Relaxed structures: ZnGePAs

In ZnGePAs, one Ge atom in 8 was replaced by B, Si or Sn. All runs used one cell of 32 atoms, in which the atoms and the lattice relaxed.

ZnGePAs (I212121), relaxed in PBEsol:
{"group": "I2_12_12_1", "cell": {"a": 5.518, "b": 5.563, "c": 10.934}, "sites": [["As", "4a", 0.2439, 0.5, 0.75], ["Ge", "4c", 0, 0.25, 0.1225], ["P", "4b", 0.25, 0.0063, 0], ["Zn", "4c", 0, 0.25, 0.616]]}

ZnGePAs (I212121), relaxed in r2SCAN+D3(BJ):
{"group": "I2_12_12_1", "cell": {"a": 5.511, "b": 5.551, "c": 10.901}, "sites": [["As", "4a", 0.2465, 0.5, 0.75], ["Ge", "4c", 0, 0.25, 0.1224], ["P", "4b", 0.25, 0.0078, 0], ["Zn", "4c", 0, 0.25, 0.6166]]}

ZnGePAs (I212121), relaxed in LC-ωPBE:
{"group": "I2_12_12_1", "cell": {"a": 5.457, "b": 5.492, "c": 10.82}, "sites": [["As", "4a", 0.2494, 0.5, 0.25], ["Ge", "4c", 0, 0.25, 0.1222], ["P", "4b", 0.25, 0.0103, 0], ["Zn", "4c", 0, 0.25, 0.6177]]}

B substituting for Ge in ZnGePAs (I212121), 1 in 8, relaxed in r2SCAN:
32
Lattice="5.4548 -5.4973 0 5.4713 5.5137 0 5.4631 0.0082 10.8917" pbc="T T T"
P 9.572 0.038 0
P 6.822 2.739 0
P 6.975 -2.92 0.179
P 3.947 0.184 0.179
Zn 5.461 -1.368 1.23
B 2.734 1.38 1.295
Ge 8.197 1.389 1.329
Zn 5.469 4.137 1.338
As 1.491 0.155 2.533
As 3.976 2.606 2.533
As 4.126 -2.739 2.726
As 6.796 0.003 2.726
Ge 8.21 -1.444 4.054
Zn 5.396 1.424 4.11
Zn 10.997 1.353 4.11
Ge 8.184 4.222 4.054
P 9.584 -0.057 5.371
P 6.81 2.835 5.371
P 6.835 -2.731 5.457
P 4.087 -0.005 5.457
Zn 8.197 1.389 6.624
Zn 8.188 -4.117 6.809
Ge 5.461 -1.368 6.772
Ge 10.924 -1.36 6.779
As 6.879 0.017 8.147
As 9.514 2.761 8.147
As 9.571 -2.721 8.25
As 12.278 0.001 8.25
Ge 11.006 -4.107 9.635
Ge 10.842 1.387 9.635
Zn 13.63 -1.422 9.692
Zn 8.218 -1.298 9.692

B substituting for Ge in ZnGePAs (I212121), 1 in 8, relaxed in PBEsol:
32
Lattice="5.4265 -5.4796 0 5.4425 5.4955 0 5.4345 0.008 10.8699" pbc="T T T"
P 9.523 0.025 -0.001
P 6.785 2.742 -0.001
P 6.944 -2.91 0.19
P 3.921 0.182 0.19
Zn 5.432 -1.364 1.215
B 2.719 1.376 1.293
Ge 8.154 1.384 1.328
Zn 5.441 4.124 1.335
As 1.477 0.162 2.516
As 3.962 2.59 2.516
As 4.125 -2.731 2.723
As 6.74 0.003 2.723
Ge 8.167 -1.444 4.041
Ge 8.141 4.211 4.041
Zn 10.946 1.344 4.106
Zn 5.361 1.423 4.106
P 6.801 -2.734 5.448
P 9.536 -0.05 5.354
P 4.064 0.007 5.448
P 6.772 2.818 5.354
Zn 8.154 1.384 6.594
Zn 8.146 -4.104 6.798
Ge 5.432 -1.364 6.759
Ge 10.867 -1.356 6.767
As 6.864 0.017 8.128
As 9.443 2.751 8.128
As 9.506 -2.71 8.24
As 12.228 -0.002 8.24
Ge 10.953 -4.095 9.616
Ge 10.781 1.383 9.616
Zn 13.557 -1.422 9.683
Zn 8.177 -1.29 9.683

B substituting for Ge in ZnGePAs (I212121), 1 in 8, relaxed in r2SCAN+D3(BJ):
32
Lattice="5.4239 -5.4683 0 5.442 5.4862 0 5.4329 0.0089 10.8369" pbc="T T T"
P 9.519 0.037 -0.001
P 6.784 2.729 -0.001
P 6.936 -2.903 0.179
P 3.925 0.182 0.179
Zn 5.431 -1.36 1.218
B 2.719 1.374 1.291
Ge 8.152 1.383 1.323
Zn 5.44 4.117 1.333
As 1.481 0.154 2.52
As 3.956 2.593 2.52
As 4.106 -2.724 2.712
As 6.755 0.003 2.712
Ge 8.164 -1.437 4.033
Ge 8.139 4.202 4.033
Zn 10.937 1.347 4.091
Zn 5.366 1.418 4.091
P 9.531 -0.055 5.342
P 6.772 2.82 5.342
P 6.797 -2.719 5.43
P 4.064 -0.002 5.43
Zn 8.152 1.383 6.586
Ge 5.431 -1.36 6.739
Ge 10.864 -1.351 6.746
Zn 8.143 -4.095 6.777
As 6.845 0.018 8.105
As 9.459 2.748 8.105
As 9.516 -2.706 8.21
As 12.211 0.003 8.21
Ge 10.946 -4.085 9.587
Zn 13.554 -1.412 9.644
Zn 8.173 -1.29 9.644
Ge 10.781 1.382 9.587

Si substituting for Ge in ZnGePAs (I212121), 1 in 8, relaxed in r2SCAN:
32
Lattice="5.5302 -5.5696 0 5.5327 5.572 0 5.5314 0.0012 10.9237" pbc="T T T"
P 6.943 -2.864 0.041
P 9.681 0.044 0.001
P 4.119 0.081 0.041
P 6.914 2.745 0.001
Zn 5.531 -1.391 1.279
Si 2.766 1.393 1.327
Ge 8.297 1.395 1.335
Zn 5.532 4.179 1.282
As 4.165 -2.786 2.732
As 1.403 0.032 2.688
As 6.897 0.003 2.732
As 4.129 2.755 2.688
Ge 8.295 -1.406 4.115
Ge 8.3 4.195 4.115
Zn 5.519 1.401 4.174
Zn 11.076 1.388 4.174
P 9.686 -0.052 5.444
P 6.909 2.841 5.444
P 6.916 -2.747 5.466
P 4.147 -0.036 5.466
Zn 8.297 1.395 6.711
Zn 8.296 -4.176 6.76
Ge 5.531 -1.391 6.797
Ge 11.063 -1.39 6.798
As 9.671 -2.777 8.212
As 6.939 0.003 8.186
As 12.454 -0.003 8.212
As 9.656 2.786 8.186
Ge 11.075 -4.181 9.598
Ge 11.05 1.4 9.598
Zn 8.299 -1.378 9.664
Zn 13.826 -1.402 9.664

Si substituting for Ge in ZnGePAs (I212121), 1 in 8, relaxed in PBEsol:
32
Lattice="5.5085 -5.5524 0 5.5113 5.5552 0 5.5099 0.0014 10.9008" pbc="T T T"
P 6.915 -2.846 0.042
P 9.643 0.034 0.001
P 4.104 0.072 0.042
P 6.887 2.747 0.001
Zn 5.51 -1.387 1.268
Si 2.755 1.389 1.325
Ge 8.265 1.391 1.334
Zn 5.511 4.167 1.273
As 6.891 -5.52 2.681
As 4.167 -2.778 2.727
As 6.852 0.004 2.727
As 4.128 2.746 2.681
Ge 8.262 -1.401 4.104
Ge 8.268 4.182 4.104
Zn 5.496 1.398 4.172
Zn 11.034 1.383 4.172
P 9.648 -0.042 5.432
P 6.882 2.823 5.432
P 6.889 -2.748 5.455
P 4.13 -0.026 5.455
Zn 8.264 -4.163 6.74
Zn 8.265 1.391 6.688
Ge 5.51 -1.387 6.785
Ge 11.019 -1.386 6.786
As 9.616 -2.768 8.196
As 6.93 0.004 8.168
As 12.423 -0.004 8.196
As 9.601 2.778 8.168
Ge 11.032 -4.168 9.575
Ge 11.007 1.397 9.575
Zn 8.268 -1.372 9.652
Zn 13.771 -1.399 9.652

Si substituting for Ge in ZnGePAs (I212121), 1 in 8, relaxed in r2SCAN+D3(BJ):
32
Lattice="5.501 -5.5408 0 5.5035 5.5433 0 5.5023 0.0012 10.8676" pbc="T T T"
P 6.906 -2.848 0.041
P 9.63 0.042 0.001
P 4.098 0.079 0.041
P 6.877 2.733 0.001
Zn 5.502 -1.384 1.27
Si 2.751 1.386 1.321
Ge 8.254 1.387 1.329
Zn 5.503 4.158 1.275
As 4.146 -2.772 2.718
As 1.393 0.031 2.675
As 6.858 0.003 2.718
As 4.11 2.741 2.675
Ge 8.251 -1.398 4.094
Ge 8.256 4.173 4.094
Zn 5.49 1.394 4.154
Zn 11.018 1.38 4.154
P 6.879 -2.734 5.438
P 9.635 -0.05 5.416
P 4.125 -0.034 5.438
P 6.873 2.825 5.416
Zn 8.252 -4.155 6.725
Zn 8.254 1.387 6.675
Ge 5.502 -1.384 6.762
Ge 11.004 -1.383 6.764
As 6.905 0.003 8.144
As 9.602 2.772 8.144
As 9.618 -2.763 8.17
As 12.391 -0.003 8.17
Ge 11.017 -4.159 9.548
Ge 10.992 1.393 9.548
Zn 8.256 -1.371 9.616
Zn 13.753 -1.395 9.616

Si substituting for Ge in ZnGePAs (I212121), 1 in 8, relaxed in LC-ωPBE:
32
Lattice="5.4501 -5.4847 0 5.4517 5.4863 0 5.4509 0.0008 10.7908" pbc="T T T"
P 6.836 -2.827 0.032
P 4.066 0.086 0.032
P 9.54 0.055 0.001
P 6.813 2.69 0.001
Zn 5.451 -1.371 1.272
Si 2.726 1.372 1.312
Ge 8.177 1.373 1.318
Zn 5.452 4.115 1.277
As 1.396 0.025 2.665
As 6.816 0.001 2.699
As 4.055 2.719 2.665
As 9.537 2.744 2.699
Ge 8.175 -1.383 4.068
Zn 5.44 1.377 4.114
Zn 10.913 1.368 4.114
Ge 8.178 4.128 4.068
P 6.815 -2.692 5.399
P 9.544 -0.063 5.38
P 4.086 -0.05 5.399
P 6.809 2.808 5.38
Zn 8.177 1.373 6.644
Zn 8.176 -4.113 6.686
Ge 5.451 -1.371 6.713
Ge 10.902 -1.37 6.714
As 9.549 -2.736 8.109
As 6.817 0.002 8.087
As 12.254 -0.003 8.109
As 9.536 2.743 8.087
Ge 10.913 -4.117 9.481
Zn 8.178 -1.36 9.533
Zn 13.626 -1.38 9.533
Ge 10.89 1.377 9.481

Sn substituting for Ge in ZnGePAs (I212121), 1 in 8, relaxed in r2SCAN:
32
Lattice="5.5675 -5.6047 0 5.5634 5.6006 0 5.5655 -0.0021 11.0356" pbc="T T T"
P 9.734 0.045 0.001
P 6.961 2.75 0.001
Zn 5.566 -1.403 1.285
Zn 5.564 4.2 1.28
Sn 2.782 1.4 1.36
Ge 8.348 1.398 1.351
As 4.191 -2.806 2.756
As 6.941 0 2.756
As 9.824 -2.728 2.856
As 12.439 -0.082 2.856
Ge 8.349 -1.365 4.197
Ge 8.347 4.16 4.197
Zn 5.598 1.396 4.259
Zn 11.097 1.399 4.259
P 6.948 -2.743 5.503
P 4.184 -0.063 5.503
P 9.72 -0.028 5.566
P 6.975 2.823 5.566
Zn 8.35 -4.205 6.74
Ge 5.566 -1.403 6.869
Ge 11.131 -1.405 6.868
Zn 8.348 1.398 6.872
As 9.701 -2.823 8.226
As 12.562 0.013 8.226
As 6.955 -0.009 8.296
As 9.74 2.805 8.296
Ge 11.091 -4.2 9.656
Zn 8.351 -1.436 9.715
Zn 13.912 -1.374 9.715
Ge 11.171 1.391 9.656
P 12.448 -2.785 10.942
P 9.815 -0.024 10.942

Sn substituting for Ge in ZnGePAs (I212121), 1 in 8, relaxed in PBEsol:
32
Lattice="5.5453 -5.5873 0 5.5407 5.5828 0 5.543 -0.0023 11.009" pbc="T T T"
P 9.695 0.035 0.001
P 6.933 2.75 0.001
Zn 5.544 -1.399 1.278
Ge 8.314 1.393 1.35
Zn 5.541 4.187 1.265
Sn 2.771 1.395 1.36
As 4.191 -2.797 2.749
As 6.896 0 2.749
As 9.805 -2.719 2.849
As 12.368 -0.083 2.849
Ge 8.314 -1.361 4.183
Ge 8.314 4.147 4.183
Zn 5.577 1.391 4.256
Zn 11.051 1.395 4.256
P 6.919 -2.745 5.489
P 4.168 -0.052 5.489
P 9.68 -0.018 5.553
P 6.948 2.804 5.553
Zn 8.316 -4.192 6.714
Ge 5.544 -1.399 6.854
Ge 11.087 -1.401 6.853
Zn 8.314 1.393 6.85
As 9.645 -2.815 8.205
As 12.528 0.013 8.205
As 6.945 -0.011 8.278
As 9.683 2.796 8.278
Ge 11.048 -4.188 9.631
Ge 11.126 1.386 9.631
Zn 8.317 -1.433 9.699
Zn 13.856 -1.368 9.699
P 12.4 -2.766 10.916
P 9.773 -0.035 10.916

Sn substituting for Ge in ZnGePAs (I212121), 1 in 8, relaxed in r2SCAN+D3(BJ):
32
Lattice="5.538 -5.5755 0 5.5339 5.5715 0 5.5359 -0.002 10.9785" pbc="T T T"
P 9.682 0.044 0.001
P 6.925 2.737 0.001
Zn 5.536 -1.395 1.279
Ge 8.303 1.39 1.344
Zn 5.534 4.178 1.271
Sn 2.767 1.392 1.353
As 4.171 -2.792 2.742
As 6.902 0.001 2.742
As 9.776 -2.713 2.842
As 12.369 -0.082 2.842
Ge 8.304 -1.357 4.175
Zn 5.569 1.388 4.239
Zn 11.038 1.392 4.239
Ge 8.302 4.137 4.175
P 6.911 -2.73 5.474
P 4.162 -0.061 5.474
P 9.668 -0.025 5.539
P 6.939 2.806 5.539
Zn 8.305 -4.183 6.701
Ge 5.536 -1.395 6.834
Ge 11.072 -1.397 6.833
Zn 8.303 1.39 6.838
As 9.646 -2.809 8.182
As 12.498 0.014 8.182
As 6.92 -0.01 8.254
As 9.686 2.791 8.254
Ge 11.031 -4.178 9.605
Ge 11.113 1.384 9.605
Zn 8.306 -1.429 9.666
Zn 13.838 -1.366 9.666
P 12.382 -2.768 10.885
P 9.763 -0.027 10.885

Sn substituting for Ge in ZnGePAs (I212121), 1 in 8, relaxed in LC-ωPBE:
32
Lattice="5.4826 -5.515 0 5.4798 5.5123 0 5.4812 -0.0014 10.894" pbc="T T T"
P 9.587 0.059 0.001
P 6.856 2.694 0.001
Zn 5.482 -1.38 1.283
Sn 2.74 1.378 1.337
Ge 8.221 1.376 1.332
Zn 5.48 4.134 1.276
As 6.858 0.002 2.721
As 9.585 2.751 2.721
As 9.653 -2.687 2.815
As 12.273 -0.075 2.815
Ge 8.224 -1.341 4.144
Ge 8.219 4.094 4.144
Zn 5.512 1.374 4.192
Zn 10.931 1.379 4.192
P 6.843 -2.684 5.432
P 4.12 -0.075 5.432
P 9.575 -0.037 5.494
P 6.868 2.79 5.494
Zn 8.223 -4.137 6.663
Ge 5.482 -1.38 6.78
Ge 10.963 -1.381 6.778
Zn 8.221 1.376 6.795
As 9.572 -2.776 8.12
As 12.353 0.013 8.12
As 6.829 -0.008 8.19
As 9.614 2.761 8.19
Ge 10.921 -4.132 9.533
Ge 11.005 1.369 9.533
Zn 8.224 -1.411 9.581
Zn 13.702 -1.351 9.581
P 12.261 -2.753 10.805
P 9.665 -0.009 10.805
